Relaxed structures: FePt

In FePt, a fraction x of the Pt atoms was replaced by Pd. Every composition used one cell of 8 atoms with 4 of these sites, and the atoms and the lattice relaxed.

FePt (Fddd), spin-polarized, relaxed in r2SCAN (our DFT code):
{"group": "Fddd", "origin": 2, "cell": {"a": 5.333, "b": 5.335, "c": 7.857}, "sites": [["Fe", "8b", 0.125, 0.125, 0.625], ["Pt", "8a", 0.125, 0.125, 0.125]]}

FePt (Fddd), spin-polarized, relaxed in PBEsol (our DFT code):
{"group": "Fddd", "origin": 2, "cell": {"a": 5.29, "b": 5.294, "c": 7.687}, "sites": [["Fe", "8a", 0.125, 0.125, 0.125], ["Pt", "8b", 0.125, 0.125, 0.625]]}

FePt (Fddd), spin-polarized, relaxed in BEEF-vdW (VASP):
{"group": "Fddd", "origin": 2, "cell": {"a": 5.389, "b": 5.394, "c": 7.86}, "sites": [["Fe", "8a", 0.125, 0.125, 0.125], ["Pt", "8b", 0.125, 0.125, 0.625]]}

FePt (Fddd), spin-polarized, relaxed in HSE06 (our DFT code):
{"group": "Fddd", "origin": 2, "cell": {"a": 5.34, "b": 5.345, "c": 7.971}, "sites": [["Fe", "8a", 0.125, 0.125, 0.125], ["Pt", "8b", 0.125, 0.125, 0.625]]}

Fe4PdPt3 (C222), spin-polarized, relaxed in PBEsol (our DFT code):
{"group": "C222", "cell": {"a": 5.283, "b": 7.676, "c": 5.284}, "sites": [["Fe", "2b", 0, 0.5, 0], ["Fe", "2d", 0, 0, 0.5], ["Fe", "4k", 0.25, 0.25, 0.749], ["Pd", "2a", 0, 0, 0], ["Pt", "2c", 0, 0.5, 0.5], ["Pt", "4k", 0.25, 0.25, 0.2482]]}

Fe2PdPt (I-4m2), spin-polarized, relaxed in r2SCAN (our DFT code):
{"group": "I-4m2", "cell": {"a": 3.759, "c": 7.842}, "sites": [["Fe", "2b", 0, 0, 0.5], ["Fe", "2c", 0, 0.5, 0.25], ["Pd", "2d", 0, 0.5, 0.75], ["Pt", "2a", 0, 0, 0]]}

Fe2PdPt (started in I-4m2), spin-polarized, relaxed in PBEsol (our DFT code):
{"group": "F222", "cell": {"a": 5.278, "b": 5.28, "c": 7.66}, "sites": [["Fe", "4b", 0, 0, 0.5], ["Fe", "4c", 0.25, 0.25, 0.25], ["Pd", "4d", 0.25, 0.25, 0.75], ["Pt", "4a", 0, 0, 0]]}

Fe2PdPt (started in I-4m2), spin-polarized, relaxed in BEEF-vdW (VASP):
{"group": "F222", "cell": {"a": 5.38, "b": 5.386, "c": 7.852}, "sites": [["Fe", "4b", 0, 0, 0.5], ["Fe", "4c", 0.25, 0.25, 0.25], ["Pd", "4d", 0.25, 0.25, 0.75], ["Pt", "4a", 0, 0, 0]]}

Fe4Pd3Pt (C222), spin-polarized, relaxed in PBEsol (our DFT code):
{"group": "C222", "cell": {"a": 5.269, "b": 7.652, "c": 5.273}, "sites": [["Fe", "2b", 0, 0.5, 0], ["Fe", "2d", 0, 0, 0.5], ["Fe", "4k", 0.25, 0.25, 0.247], ["Pd", "2c", 0, 0.5, 0.5], ["Pd", "4k", 0.25, 0.25, 0.7471], ["Pt", "2a", 0, 0, 0]]}

FePd (Fddd), spin-polarized, relaxed in r2SCAN (our DFT code):
{"group": "Fddd", "origin": 2, "cell": {"a": 5.317, "b": 5.32, "c": 7.781}, "sites": [["Fe", "8a", 0.125, 0.125, 0.125], ["Pd", "8b", 0.125, 0.125, 0.625]]}

FePd (Fddd), spin-polarized, relaxed in PBEsol (our DFT code):
{"group": "Fddd", "origin": 2, "cell": {"a": 5.267, "b": 5.273, "c": 7.626}, "sites": [["Fe", "8a", 0.125, 0.125, 0.125], ["Pd", "8b", 0.125, 0.125, 0.625]]}

FePd (Fddd), spin-polarized, relaxed in BEEF-vdW (VASP):
{"group": "Fddd", "origin": 2, "cell": {"a": 5.386, "b": 5.395, "c": 7.812}, "sites": [["Fe", "8a", 0.125, 0.125, 0.125], ["Pd", "8b", 0.125, 0.125, 0.625]]}
